Relaxed structures: OsHBr6

In OsHBr6, a fraction x of the Br atoms was replaced by Cl. Every composition used one cell of 8 atoms with 6 of these sites, and the atoms and the lattice relaxed.

OsHBr6 (C2/m), spin-polarized, relaxed in HSE06+D3 (VASP):
{"group": "C2/m", "cell": {"a": 6.871, "b": 11.638, "c": 6.507, "beta": 113.0}, "sites": [["Br", "4i", 0.2063, 0, 0.7524], ["Br", "8j", 0.2332, 0.1472, 0.2305], ["H", "2c", 0, 0, 0.5], ["Os", "2a", 0, 0, 0]]}

OsHBr6 (C2/m), spin-polarized, relaxed in rev-vdW-DF2 (VASP):
{"group": "C2/m", "cell": {"a": 6.458, "b": 11.004, "c": 6.371, "beta": 112.08}, "sites": [["Br", "4i", 0.2268, 0, 0.7508], ["Br", "8j", 0.2453, 0.158, 0.2376], ["H", "2c", 0, 0, 0.5], ["Os", "2a", 0, 0, 0]]}

OsHBr6 (C2/m), spin-polarized, relaxed in r2SCAN+D3(BJ) (VASP):
{"group": "C2/m", "cell": {"a": 6.576, "b": 11.195, "c": 6.392, "beta": 112.33}, "sites": [["Br", "4i", 0.2203, 0, 0.7503], ["Br", "8j", 0.2406, 0.1539, 0.2368], ["H", "2c", 0, 0, 0.5], ["Os", "2a", 0, 0, 0]]}

OsHBr6 (C2/m), spin-polarized, relaxed in LDA (SIESTA) (doubtful):
{"group": "C2/m", "cell": {"a": 6.036, "b": 10.373, "c": 6.042, "beta": 111.49}, "sites": [["Br", "4i", 0.2462, 0, 0.7511], ["Br", "8j", 0.248, 0.3327, 0.7545], ["H", "2c", 0, 0, 0.5], ["Os", "2a", 0, 0, 0]]}

OsHBr4Cl2 (P-1), spin-polarized, relaxed in rev-vdW-DF2 (VASP):
{"group": "P-1", "cell": {"a": 6.18, "b": 6.336, "c": 6.38, "alpha": 100.37, "beta": 118.32, "gamma": 102.84}, "sites": [["Br", "2i", 0.0851, 0.238, 0.3985], ["Br", "2i", 0.2339, 0.7552, 0.2279], ["Cl", "2i", 0.3909, 0.2374, 0.0818], ["H", "1c", 0, 0.5, 0], ["Os", "1a", 0, 0, 0]]}

OsHBr4Cl2 (P-1), spin-polarized, relaxed in r2SCAN+D3(BJ) (VASP):
{"group": "P-1", "cell": {"a": 6.238, "b": 6.35, "c": 6.47, "alpha": 100.73, "beta": 118.2, "gamma": 102.87}, "sites": [["Br", "2i", 0.0894, 0.2416, 0.3923], ["Br", "2i", 0.227, 0.7551, 0.2227], ["Cl", "2i", 0.3858, 0.232, 0.0779], ["H", "1c", 0, 0.5, 0], ["Os", "1a", 0, 0, 0]]}

OsHBr2Cl4 (C2/m), spin-polarized, relaxed in rev-vdW-DF2 (VASP):
{"group": "C2/m", "cell": {"a": 6.333, "b": 10.565, "c": 6.277, "beta": 112.79}, "sites": [["Br", "4i", 0.2361, 0, 0.7537], ["Cl", "8j", 0.2336, 0.1531, 0.233], ["H", "2c", 0, 0, 0.5], ["Os", "2a", 0, 0, 0]]}

OsHBr2Cl4 (C2/m), spin-polarized, relaxed in r2SCAN+D3(BJ) (VASP):
{"group": "C2/m", "cell": {"a": 6.388, "b": 10.658, "c": 6.282, "beta": 113.04}, "sites": [["Br", "4i", 0.2311, 0, 0.7536], ["Cl", "8j", 0.2317, 0.1509, 0.2316], ["H", "2c", 0, 0, 0.5], ["Os", "2a", 0, 0, 0]]}

OsHBr2Cl4 (C2/m), spin-polarized, relaxed in LDA (SIESTA) (doubtful):
{"group": "C2/m", "cell": {"a": 5.864, "b": 9.822, "c": 5.904, "beta": 111.56}, "sites": [["Br", "4i", 0.2426, 0.5, 0.2486], ["Cl", "8j", 0.2416, 0.1639, 0.2417], ["H", "2c", 0, 0, 0.5], ["Os", "2a", 0, 0, 0]]}

OsHBrCl5 (Cm), spin-polarized, relaxed in rev-vdW-DF2 (VASP):
{"group": "Cm", "cell": {"a": 6.265, "b": 10.493, "c": 6.226, "beta": 112.85}, "sites": [["Br", "2a", 0.2437, 0, 0.7627], ["Cl", "2a", 0.2739, 0.5, 0.244], ["Cl", "4b", 0.238, 0.1543, 0.245], ["Cl", "4b", 0.2677, 0.3462, 0.774], ["H", "2a", 0.4581, 0.5, 0.4549], ["Os", "2a", 0.0129, 0, 0.0003]]}

OsHBrCl5 (Cm), spin-polarized, relaxed in r2SCAN+D3(BJ) (VASP):
{"group": "Cm", "cell": {"a": 6.318, "b": 10.581, "c": 6.235, "beta": 113.02}, "sites": [["Br", "2a", 0.24, 0, 0.7642], ["Cl", "2a", 0.2769, 0.5, 0.2443], ["Cl", "4b", 0.2357, 0.1522, 0.244], ["Cl", "4b", 0.2706, 0.3483, 0.7755], ["H", "2a", 0.4572, 0.5, 0.4527], ["Os", "2a", 0.0135, 0, 0]]}

OsHBrCl5 (Cm), spin-polarized, relaxed in LDA (SIESTA) (doubtful):
{"group": "Cm", "cell": {"a": 5.801, "b": 9.768, "c": 5.85, "beta": 112.79}, "sites": [["Br", "2a", 0.2556, 0, 0.7538], ["Cl", "2a", 0.259, 0.5, 0.2435], ["Cl", "4b", 0.2481, 0.1654, 0.2498], ["Cl", "4b", 0.2512, 0.3357, 0.7588], ["H", "2a", 0.4825, 0.5, 0.4829], ["Os", "2a", 0.0042, 0, 0.0027]]}

OsHCl6 (C2/m), spin-polarized, relaxed in rev-vdW-DF2 (VASP):
{"group": "C2/m", "cell": {"a": 6.169, "b": 10.477, "c": 6.057, "beta": 113.06}, "sites": [["Cl", "4i", 0.2152, 0, 0.7481], ["Cl", "8j", 0.2449, 0.1544, 0.2356], ["H", "2c", 0, 0, 0.5], ["Os", "2a", 0, 0, 0]]}

OsHCl6 (C2/m), spin-polarized, relaxed in r2SCAN+D3(BJ) (VASP):
{"group": "C2/m", "cell": {"a": 6.238, "b": 10.571, "c": 6.048, "beta": 113.13}, "sites": [["Cl", "4i", 0.2108, 0, 0.7473], ["Cl", "8j", 0.2416, 0.1521, 0.2348], ["H", "2c", 0, 0, 0.5], ["Os", "2a", 0, 0, 0]]}

OsHCl6 (C2/m), spin-polarized, relaxed in LDA (SIESTA) (doubtful):
{"group": "C2/m", "cell": {"a": 5.698, "b": 9.755, "c": 5.761, "beta": 113.03}, "sites": [["Cl", "4i", 0.2386, 0, 0.7529], ["Cl", "8j", 0.2452, 0.3345, 0.7545], ["H", "2c", 0, 0, 0.5], ["Os", "2a", 0, 0, 0]]}
